Relaxed structures: Cu5Ge

One point defect at a time was put into Cu5Ge: Ge-on-Cu antisite (site 1 of 3); Cu-on-Ge antisite. The perfect cell has 36 atoms. Its lattice was held, and the atoms relaxed.

Cu5Ge (Cmmm), relaxed in PBEsol:
{"group": "Cmmm", "cell": {"a": 3.64, "b": 10.761, "c": 3.644}, "sites": [["Cu", "2a", 0, 0, 0], ["Cu", "4i", 0, 0.3301, 0], ["Cu", "4j", 0, 0.1664, 0.5], ["Ge", "2c", 0, 0.5, 0.5]]}

Cu5Ge (Cmmm), relaxed in r2SCAN+rVV10:
{"group": "Cmmm", "cell": {"a": 3.649, "b": 10.712, "c": 3.649}, "sites": [["Cu", "2a", 0, 0, 0], ["Cu", "4i", 0, 0.3302, 0], ["Cu", "4j", 0, 0.1664, 0.5], ["Ge", "2c", 0, 0.5, 0.5]]}

A neutral Ge-on-Cu antisite (site 1 of 3) in Cu5Ge (Cmmm), 36-atom cell, relaxed in r2SCAN:
{"group": "Cmmm", "cell": {"a": 10.765, "b": 10.98, "c": 7.331}, "sites": [["Cu", "2d", 0, 0, 0.5], ["Cu", "4g", 0.1681, 0.5, 0], ["Cu", "4h", 0.1709, 0.5, 0.5], ["Cu", "4i", 0, 0.3318, 0], ["Cu", "4j", 0, 0.3393, 0.5], ["Cu", "8o", 0.1656, 0, 0.2516], ["Cu", "8p", 0.1694, 0.1673, 0], ["Cu", "8q", 0.1706, 0.1673, 0.5], ["Cu", "16r", 0.1676, 0.3343, 0.2488], ["Ge", "2a", 0, 0, 0], ["Ge", "4l", 0, 0.5, 0.2482], ["Ge", "8n", 0, 0.1736, 0.2611]]}

A neutral Ge-on-Cu antisite (site 1 of 3) in Cu5Ge (Cmmm), 36-atom cell, relaxed in PBEsol:
{"group": "Cmmm", "cell": {"a": 10.761, "b": 10.919, "c": 7.288}, "sites": [["Cu", "2d", 0, 0, 0.5], ["Cu", "4g", 0.1688, 0.5, 0], ["Cu", "4h", 0.1707, 0.5, 0.5], ["Cu", "4i", 0, 0.3317, 0], ["Cu", "4j", 0, 0.3396, 0.5], ["Cu", "8o", 0.1655, 0, 0.2519], ["Cu", "8p", 0.1692, 0.1674, 0], ["Cu", "8q", 0.1707, 0.1674, 0.5], ["Cu", "16r", 0.1678, 0.3344, 0.2487], ["Ge", "2a", 0, 0, 0], ["Ge", "4l", 0, 0.5, 0.2474], ["Ge", "8n", 0, 0.1739, 0.2617]]}

A neutral Ge-on-Cu antisite (site 1 of 3) in Cu5Ge (Cmmm), 36-atom cell, relaxed in r2SCAN+rVV10:
{"group": "Cmmm", "cell": {"a": 10.712, "b": 10.948, "c": 7.298}, "sites": [["Cu", "2d", 0, 0, 0.5], ["Cu", "4g", 0.1682, 0.5, 0], ["Cu", "4h", 0.1708, 0.5, 0.5], ["Cu", "4i", 0, 0.3317, 0], ["Cu", "4j", 0, 0.3391, 0.5], ["Cu", "8o", 0.1656, 0, 0.2515], ["Cu", "8p", 0.1694, 0.1673, 0], ["Cu", "8q", 0.1707, 0.1673, 0.5], ["Cu", "16r", 0.1676, 0.3343, 0.2488], ["Ge", "2a", 0, 0, 0], ["Ge", "4l", 0, 0.5, 0.2481], ["Ge", "8n", 0, 0.1734, 0.261]]}

A neutral Cu-on-Ge antisite in Cu5Ge (Cmmm), 36-atom cell, relaxed in r2SCAN:
{"group": "Cmmm", "cell": {"a": 10.765, "b": 10.98, "c": 7.331}, "sites": [["Cu", "2c", 0, 0.5, 0.5], ["Cu", "4g", 0.1672, 0, 0], ["Cu", "4h", 0.1699, 0, 0.5], ["Cu", "4k", 0, 0, 0.2528], ["Cu", "8n", 0, 0.3353, 0.2517], ["Cu", "8o", 0.1677, 0.5, 0.2506], ["Cu", "8p", 0.1666, 0.3322, 0], ["Cu", "8q", 0.1655, 0.3347, 0.5], ["Cu", "16r", 0.17, 0.1661, 0.2505], ["Ge", "2b", 0, 0.5, 0], ["Ge", "4i", 0, 0.166, 0], ["Ge", "4j", 0, 0.1699, 0.5]]}

A neutral Cu-on-Ge antisite in Cu5Ge (Cmmm), 36-atom cell, relaxed in PBEsol:
{"group": "Cmmm", "cell": {"a": 10.761, "b": 10.919, "c": 7.288}, "sites": [["Cu", "2c", 0, 0.5, 0.5], ["Cu", "4g", 0.1674, 0, 0], ["Cu", "4h", 0.1693, 0, 0.5], ["Cu", "4k", 0, 0, 0.2524], ["Cu", "8n", 0, 0.3353, 0.2518], ["Cu", "8o", 0.1678, 0.5, 0.2509], ["Cu", "8p", 0.1666, 0.3323, 0], ["Cu", "8q", 0.1656, 0.3345, 0.5], ["Cu", "16r", 0.1701, 0.1661, 0.2504], ["Ge", "2b", 0, 0.5, 0], ["Ge", "4i", 0, 0.1663, 0], ["Ge", "4j", 0, 0.1696, 0.5]]}

A neutral Cu-on-Ge antisite in Cu5Ge (Cmmm), 36-atom cell, relaxed in r2SCAN+rVV10:
{"group": "Cmmm", "cell": {"a": 10.712, "b": 10.948, "c": 7.298}, "sites": [["Cu", "2c", 0, 0.5, 0.5], ["Cu", "4g", 0.1671, 0, 0], ["Cu", "4h", 0.1697, 0, 0.5], ["Cu", "4k", 0, 0, 0.2528], ["Cu", "8n", 0, 0.3354, 0.2517], ["Cu", "8o", 0.1678, 0.5, 0.2507], ["Cu", "8p", 0.1666, 0.3324, 0], ["Cu", "8q", 0.1656, 0.3347, 0.5], ["Cu", "16r", 0.1699, 0.1662, 0.2503], ["Ge", "2b", 0, 0.5, 0], ["Ge", "4i", 0, 0.1663, 0], ["Ge", "4j", 0, 0.17, 0.5]]}
